Relaxed structures: HfSe2

In HfSe2, every Se atom was replaced by S or Te. Each began in the structure of HfSe2, and the atoms and the lattice relaxed within its symmetry.

HfS2 (P-3m1), relaxed in optB88-vdW (CP2K):
{"group": "P-3m1", "cell": {"a": 3.636, "c": 5.842}, "sites": [["Hf", "1a", 0, 0, 0], ["S", "2d", "1/3", "2/3", 0.2475]]}

HfS2 (P-3m1), held on the lattice of HfSe2, relaxed in r2SCAN+D3(BJ) (VASP):
{"group": "P-3m1", "cell": {"a": 3.745, "c": 6.198}, "sites": [["Hf", "1a", 0, 0, 0], ["S", "2d", "1/3", "2/3", 0.2232]]}

HfS2 (P-3m1), held on the lattice of HfSe2, relaxed in rev-vdW-DF2 (VASP):
{"group": "P-3m1", "cell": {"a": 3.736, "c": 6.164}, "sites": [["Hf", "1a", 0, 0, 0], ["S", "2d", "1/3", "2/3", 0.2277]]}
